Relaxed structures: WTi2ReS8

Biaxial strain was applied to WTi2ReS8 in the (0001) plane. Positive strain is tensile. The atoms and the rest of the lattice relaxed, so that the only stress is the imposed one.

WTi2ReS8 (P-6m2), -0.8% biaxial strain in the (0001) plane, spin-polarized, relaxed in PBE+D3(BJ) (GPAW):
{"group": "P-6m2", "cell": {"a": 3.207, "c": 23.455}, "sites": [["Re", "1e", "2/3", "1/3", 0], ["S", "2h", "1/3", "2/3", 0.0644], ["S", "2h", "1/3", "2/3", 0.4337], ["S", "2i", "2/3", "1/3", 0.1804], ["S", "2i", "2/3", "1/3", 0.3108], ["Ti", "2h", "1/3", "2/3", 0.2462], ["W", "1f", "2/3", "1/3", 0.5]]}

WTi2ReS8 (P-6m2), +0.8% biaxial strain in the (0001) plane, spin-polarized, relaxed in PBE+D3(BJ) (GPAW):
{"group": "P-6m2", "cell": {"a": 3.259, "c": 23.353}, "sites": [["Re", "1e", "2/3", "1/3", 0], ["S", "2h", "1/3", "2/3", 0.0635], ["S", "2h", "1/3", "2/3", 0.4342], ["S", "2i", "2/3", "1/3", 0.181], ["S", "2i", "2/3", "1/3", 0.3108], ["Ti", "2h", "1/3", "2/3", 0.2465], ["W", "1f", "2/3", "1/3", 0.5]]}

WTi2ReS8 (P-6m2), +1.6% biaxial strain in the (0001) plane, spin-polarized, relaxed in PBE+D3(BJ) (GPAW):
{"group": "P-6m2", "cell": {"a": 3.284, "c": 23.318}, "sites": [["Re", "1e", "2/3", "1/3", 0], ["S", "2h", "1/3", "2/3", 0.0629], ["S", "2h", "1/3", "2/3", 0.4345], ["S", "2i", "2/3", "1/3", 0.1814], ["S", "2i", "2/3", "1/3", 0.3109], ["Ti", "2h", "1/3", "2/3", 0.2467], ["W", "1f", "2/3", "1/3", 0.5]]}

WTi2ReS8 (P-6m2), +1.6% biaxial strain in the (0001) plane, other dimensions held, spin-polarized, relaxed in PBE+D3(BJ) (GPAW):
{"group": "P-6m2", "cell": {"a": 3.284, "c": 23.404}, "sites": [["Re", "1e", "2/3", "1/3", 0], ["S", "2h", "1/3", "2/3", 0.0626], ["S", "2h", "1/3", "2/3", 0.4347], ["S", "2i", "2/3", "1/3", 0.1815], ["S", "2i", "2/3", "1/3", 0.3106], ["Ti", "2h", "1/3", "2/3", 0.2466], ["W", "1f", "2/3", "1/3", 0.5]]}
